Relaxed structures: RuPdSi4

In RuPdSi4, one Si atom in 16 (10-fold site) was replaced by Ge, As or In. All runs used one cell of 24 atoms, in which the atoms and the lattice relaxed.

RuPdSi4 (R-3m), relaxed in PBE (VASP):
{"group": "R-3m", "cell": {"a": 4.029, "c": 20.095}, "sites": [["Pd", "3b", 0, 0, 0.5], ["Ru", "3a", 0, 0, 0], ["Si", "6c", 0, 0, 0.121], ["Si", "6c", 0, 0, 0.3733]]}

As substituting for Si (10-fold site) in RuPdSi4 (R-3m), 1 in 16, relaxed in PBE (VASP):
{"group": "R3m", "cell": {"a": 8.132, "c": 19.953}, "sites": [["As", "3a", 0, 0, 0.373], ["Pd", "3a", 0, 0, 0.5022], ["Pd", "9b", 0.1675, 0.335, 0.8332], ["Ru", "3a", 0, 0, 0.0023], ["Ru", "9b", 0.169, 0.3381, 0.3322], ["Si", "3a", 0, 0, 0.1235], ["Si", "3a", 0, 0, 0.6279], ["Si", "3a", 0, 0, 0.8787], ["Si", "9b", 0.0017, 0.5008, 0.3713], ["Si", "9b", 0.0051, 0.5026, 0.627], ["Si", "9b", 0.1667, 0.3335, 0.211], ["Si", "9b", 0.1696, 0.3392, 0.456]]}

In substituting for Si (10-fold site) in RuPdSi4 (R-3m), 1 in 16, relaxed in PBE (VASP):
{"group": "R3m", "cell": {"a": 8.237, "c": 19.786}, "sites": [["In", "3a", 0, 0, 0.1232], ["Pd", "3a", 0, 0, 0.9896], ["Pd", "9b", 0.002, 0.501, 0.0013], ["Ru", "3a", 0, 0, 0.4998], ["Ru", "9b", 0.014, 0.507, 0.5027], ["Si", "3a", 0, 0, 0.3765], ["Si", "3a", 0, 0, 0.6243], ["Si", "3a", 0, 0, 0.8642], ["Si", "9b", 0.0025, 0.5012, 0.1309], ["Si", "9b", 0.0054, 0.5027, 0.3758], ["Si", "9b", 0.1686, 0.3372, 0.9581], ["Si", "9b", 0.169, 0.3381, 0.2054]]}
